Relaxed structures: RbC8

The amount of N in RbC8 was varied, by putting it in place of one C atom (site 2 of 2) in cells of 27 and 9 atoms. In each cell the atoms and the lattice relaxed.

RbC8 (P6/mmm), relaxed in PBE (Quantum ESPRESSO):
{"group": "P6/mmm", "cell": {"a": 4.971, "c": 5.794}, "sites": [["C", "2c", "1/3", "2/3", 0], ["C", "6l", 0.1667, 0.3333, 0], ["Rb", "1b", 0, 0, 0.5]]}

N substituting for C (site 2 of 2) in RbC8 (P6/mmm), 4.17% N, relaxed in PBE (Quantum ESPRESSO):
{"group": "R32", "cell": {"a": 8.59, "c": 17.298}, "sites": [["C", "6c", 0, 0, 0.1669], ["C", "9e", 0, 0.3338, 0.5], ["C", "9e", 0, 0.4995, 0.5], ["C", "9e", 0, 0.8339, 0.5], ["C", "18f", 0.0005, 0.833, 0.167], ["C", "18f", 0.0018, 0.501, 0.1663], ["N", "3b", 0, 0, 0.5], ["Rb", "9d", 0, 0.6732, 0]]}

N substituting for C (site 2 of 2) in RbC8 (P6/mmm), 12.5% N, relaxed in PBE (Quantum ESPRESSO):
9
Lattice="-4.932 0 0 2.466 -4.2712 0 0 0 5.8339" pbc="T T T"
C -1.237 -3.562 0
C 1.237 -3.562 0
C -2.466 -2.845 0
N 0 -2.847 0
C -2.466 -1.424 0
C 0 -1.419 0
C -3.697 -0.713 0
C -1.235 -0.713 0
Rb 0 0 2.917
